Relaxed structures: Hf3ZrNi4Ga2Sb2

A uniaxial stress strained Hf3ZrNi4Ga2Sb2 along [001]. Positive strain is tensile. Indices refer to the conventional cell of the ordered crystal (C2). On the tetragonal axes of the simpler crystal in which Hf and Zr aren't told apart, [001] is of the type <100>. The atoms and the rest of the lattice relaxed, so that the only stress is the imposed one.

Hf3ZrNi4Ga2Sb2 (C2), -2.4% uniaxial strain along [001], relaxed in HSE06 (VASP):
{"group": "C2", "cell": {"a": 8.345, "b": 11.964, "c": 5.811, "beta": 134.11}, "sites": [["Ga", "2a", 0, 0.0002, 0], ["Ga", "2b", 0, 0.2494, 0.5], ["Hf", "2a", 0, 0.2426, 0], ["Hf", "2a", 0, 0.7579, 0], ["Hf", "2b", 0, 0.0073, 0.5], ["Ni", "4c", 0.2492, 0.8746, 0.502], ["Ni", "4c", 0.2496, 0.6255, 0.0008], ["Sb", "2a", 0, 0.5004, 0], ["Sb", "2b", 0, 0.7498, 0.5], ["Zr", "2b", 0, 0.4922, 0.5]]}

Hf3ZrNi4Ga2Sb2 (C2), -2.4% uniaxial strain along [001], relaxed in PBEsol (VASP):
{"group": "C2", "cell": {"a": 8.321, "b": 11.916, "c": 5.793, "beta": 134.1}, "sites": [["Ga", "2a", 0, 0.0002, 0], ["Ga", "2b", 0, 0.2493, 0.5], ["Hf", "2a", 0, 0.2431, 0], ["Hf", "2a", 0, 0.7575, 0], ["Hf", "2b", 0, 0.0069, 0.5], ["Ni", "4c", 0.2489, 0.1255, 0.9977], ["Ni", "4c", 0.2493, 0.8746, 0.5004], ["Sb", "2a", 0, 0.5003, 0], ["Sb", "2b", 0, 0.7498, 0.5], ["Zr", "2b", 0, 0.4927, 0.5]]}

Hf3ZrNi4Ga2Sb2 (C2), -2.4% uniaxial strain along [001], relaxed in r2SCAN (VASP):
{"group": "C2", "cell": {"a": 8.366, "b": 11.982, "c": 5.825, "beta": 134.12}, "sites": [["Ga", "2a", 0, 0.0002, 0], ["Ga", "2b", 0, 0.2491, 0.5], ["Hf", "2a", 0, 0.2425, 0], ["Hf", "2a", 0, 0.7581, 0], ["Hf", "2b", 0, 0.0074, 0.5], ["Ni", "4c", 0.249, 0.1256, 0.9976], ["Ni", "4c", 0.2492, 0.8745, 0.5006], ["Sb", "2a", 0, 0.5004, 0], ["Sb", "2b", 0, 0.7499, 0.5], ["Zr", "2b", 0, 0.4921, 0.5]]}

Hf3ZrNi4Ga2Sb2 (C2), -1.2% uniaxial strain along [001], relaxed in HSE06 (VASP):
{"group": "C2", "cell": {"a": 8.383, "b": 11.929, "c": 5.883, "beta": 134.55}, "sites": [["Ga", "2a", 0, 0.0002, 0], ["Ga", "2b", 0, 0.2494, 0.5], ["Hf", "2a", 0, 0.2425, 0], ["Hf", "2a", 0, 0.7578, 0], ["Hf", "2b", 0, 0.0074, 0.5], ["Ni", "4c", 0.2492, 0.8746, 0.5018], ["Ni", "4c", 0.2496, 0.6256, 0.0008], ["Sb", "2a", 0, 0.5002, 0], ["Sb", "2b", 0, 0.75, 0.5], ["Zr", "2b", 0, 0.4923, 0.5]]}

Hf3ZrNi4Ga2Sb2 (C2), -1.2% uniaxial strain along [001], relaxed in PBEsol (VASP):
{"group": "C2", "cell": {"a": 8.358, "b": 11.879, "c": 5.865, "beta": 134.54}, "sites": [["Ga", "2a", 0, 0.0001, 0], ["Ga", "2b", 0, 0.2493, 0.5], ["Hf", "2a", 0, 0.243, 0], ["Hf", "2a", 0, 0.7574, 0], ["Hf", "2b", 0, 0.007, 0.5], ["Ni", "4c", 0.2489, 0.1255, 0.9977], ["Ni", "4c", 0.2493, 0.8746, 0.5003], ["Sb", "2a", 0, 0.5002, 0], ["Sb", "2b", 0, 0.7499, 0.5], ["Zr", "2b", 0, 0.4927, 0.5]]}

Hf3ZrNi4Ga2Sb2 (C2), -1.2% uniaxial strain along [001], relaxed in r2SCAN (VASP):
{"group": "C2", "cell": {"a": 8.403, "b": 11.946, "c": 5.897, "beta": 134.56}, "sites": [["Ga", "2a", 0, 0.0002, 0], ["Ga", "2b", 0, 0.2491, 0.5], ["Hf", "2a", 0, 0.2424, 0], ["Hf", "2a", 0, 0.758, 0], ["Hf", "2b", 0, 0.0075, 0.5], ["Ni", "4c", 0.249, 0.1256, 0.9977], ["Ni", "4c", 0.2492, 0.8745, 0.5005], ["Sb", "2a", 0, 0.5003, 0], ["Sb", "2b", 0, 0.7501, 0.5], ["Zr", "2b", 0, 0.4921, 0.5]]}

Hf3ZrNi4Ga2Sb2 (C2), +1.2% uniaxial strain along [001], relaxed in HSE06 (VASP):
{"group": "C2", "cell": {"a": 8.459, "b": 11.86, "c": 5.939, "beta": 134.58}, "sites": [["Ga", "2a", 0, 0.9999, 0], ["Ga", "2b", 0, 0.2506, 0.5], ["Hf", "2a", 0, 0.2423, 0], ["Hf", "2a", 0, 0.7577, 0], ["Hf", "2b", 0, 0.4924, 0.5], ["Ni", "4c", 0.2477, 0.6254, 0.4985], ["Ni", "4c", 0.2488, 0.3744, 0.9993], ["Sb", "2a", 0, 0.5, 0], ["Sb", "2b", 0, 0.7498, 0.5], ["Zr", "2b", 0, 0.0075, 0.5]]}

Hf3ZrNi4Ga2Sb2 (C2), +1.2% uniaxial strain along [001], relaxed in PBEsol (VASP):
{"group": "C2", "cell": {"a": 8.433, "b": 11.809, "c": 5.922, "beta": 134.58}, "sites": [["Ga", "2a", 0, 0.9999, 0], ["Ga", "2b", 0, 0.2506, 0.5], ["Hf", "2a", 0, 0.2426, 0], ["Hf", "2a", 0, 0.7573, 0], ["Hf", "2b", 0, 0.4928, 0.5], ["Ni", "4c", 0.2488, 0.3744, 0.9977], ["Ni", "4c", 0.2492, 0.6254, 0.5], ["Sb", "2a", 0, 0.5, 0], ["Sb", "2b", 0, 0.7498, 0.5], ["Zr", "2b", 0, 0.0072, 0.5]]}

Hf3ZrNi4Ga2Sb2 (C2), +1.2% uniaxial strain along [001], relaxed in r2SCAN (VASP):
{"group": "C2", "cell": {"a": 8.48, "b": 11.877, "c": 5.953, "beta": 134.58}, "sites": [["Ga", "2a", 0, 0.9999, 0], ["Ga", "2b", 0, 0.2509, 0.5], ["Hf", "2a", 0, 0.2421, 0], ["Hf", "2a", 0, 0.7578, 0], ["Hf", "2b", 0, 0.4923, 0.5], ["Ni", "4c", 0.2486, 0.3744, 0.9976], ["Ni", "4c", 0.2489, 0.6255, 0.4998], ["Sb", "2a", 0, 0.5, 0], ["Sb", "2b", 0, 0.7496, 0.5], ["Zr", "2b", 0, 0.0077, 0.5]]}

Hf3ZrNi4Ga2Sb2 (C2), +2.4% uniaxial strain along [001], relaxed in HSE06 (VASP):
{"group": "C2", "cell": {"a": 8.499, "b": 11.828, "c": 5.923, "beta": 134.16}, "sites": [["Ga", "2a", 0, 0, 0], ["Ga", "2b", 0, 0.2506, 0.5], ["Hf", "2a", 0, 0.2424, 0], ["Hf", "2a", 0, 0.7578, 0], ["Hf", "2b", 0, 0.4923, 0.5], ["Ni", "4c", 0.2479, 0.6254, 0.4987], ["Ni", "4c", 0.2488, 0.3744, 0.9992], ["Sb", "2a", 0, 0.5001, 0], ["Sb", "2b", 0, 0.7496, 0.5], ["Zr", "2b", 0, 0.0075, 0.5]]}

Hf3ZrNi4Ga2Sb2 (C2), +2.4% uniaxial strain along [001], relaxed in PBEsol (VASP):
{"group": "C2", "cell": {"a": 8.472, "b": 11.777, "c": 5.905, "beta": 134.16}, "sites": [["Ga", "2a", 0, 0, 0], ["Ga", "2b", 0, 0.2506, 0.5], ["Hf", "2a", 0, 0.2427, 0], ["Hf", "2a", 0, 0.7574, 0], ["Hf", "2b", 0, 0.4927, 0.5], ["Ni", "4c", 0.2487, 0.3744, 0.9977], ["Ni", "4c", 0.2494, 0.6254, 0.5001], ["Sb", "2a", 0, 0.5001, 0], ["Sb", "2b", 0, 0.7497, 0.5], ["Zr", "2b", 0, 0.0071, 0.5]]}

Hf3ZrNi4Ga2Sb2 (C2), +2.4% uniaxial strain along [001], relaxed in r2SCAN (VASP):
{"group": "C2", "cell": {"a": 8.52, "b": 11.845, "c": 5.937, "beta": 134.16}, "sites": [["Ga", "2a", 0, 0.9999, 0], ["Ga", "2b", 0, 0.2508, 0.5], ["Hf", "2a", 0, 0.2421, 0], ["Hf", "2a", 0, 0.758, 0], ["Hf", "2b", 0, 0.4922, 0.5], ["Ni", "4c", 0.2486, 0.3743, 0.9975], ["Ni", "4c", 0.2491, 0.6255, 0.5], ["Sb", "2a", 0, 0.5001, 0], ["Sb", "2b", 0, 0.7495, 0.5], ["Zr", "2b", 0, 0.0077, 0.5]]}

Hf3ZrNi4Ga2Sb2 (C2), +2.4% uniaxial strain along [001], other dimensions held, relaxed in HSE06 (VASP):
{"group": "C2", "cell": {"a": 8.522, "b": 11.894, "c": 5.956, "beta": 134.32}, "sites": [["Ga", "2a", 0, 0.9999, 0], ["Ga", "2b", 0, 0.2506, 0.5], ["Hf", "2a", 0, 0.2422, 0], ["Hf", "2a", 0, 0.7579, 0], ["Hf", "2b", 0, 0.4922, 0.5], ["Ni", "4c", 0.2478, 0.6255, 0.4987], ["Ni", "4c", 0.2487, 0.3744, 0.9991], ["Sb", "2a", 0, 0.5001, 0], ["Sb", "2b", 0, 0.7497, 0.5], ["Zr", "2b", 0, 0.0076, 0.5]]}

Hf3ZrNi4Ga2Sb2 (C2), +2.4% uniaxial strain along [001], other dimensions held, relaxed in PBEsol (VASP):
{"group": "C2", "cell": {"a": 8.496, "b": 11.844, "c": 5.939, "beta": 134.32}, "sites": [["Ga", "2a", 0, 0.9999, 0], ["Ga", "2b", 0, 0.2506, 0.5], ["Hf", "2a", 0, 0.2425, 0], ["Hf", "2a", 0, 0.7575, 0], ["Hf", "2b", 0, 0.4926, 0.5], ["Ni", "4c", 0.2487, 0.3744, 0.9976], ["Ni", "4c", 0.2492, 0.6255, 0.5001], ["Sb", "2a", 0, 0.5001, 0], ["Sb", "2b", 0, 0.7497, 0.5], ["Zr", "2b", 0, 0.0072, 0.5]]}

Hf3ZrNi4Ga2Sb2 (C2), +2.4% uniaxial strain along [001], other dimensions held, relaxed in r2SCAN (VASP):
{"group": "C2", "cell": {"a": 8.543, "b": 11.911, "c": 5.97, "beta": 134.32}, "sites": [["Ga", "2a", 0, 0.9999, 0], ["Ga", "2b", 0, 0.2509, 0.5], ["Hf", "2a", 0, 0.242, 0], ["Hf", "2a", 0, 0.758, 0], ["Hf", "2b", 0, 0.4921, 0.5], ["Ni", "4c", 0.2486, 0.3743, 0.9974], ["Ni", "4c", 0.249, 0.6255, 0.5], ["Sb", "2a", 0, 0.5001, 0], ["Sb", "2b", 0, 0.7496, 0.5], ["Zr", "2b", 0, 0.0078, 0.5]]}
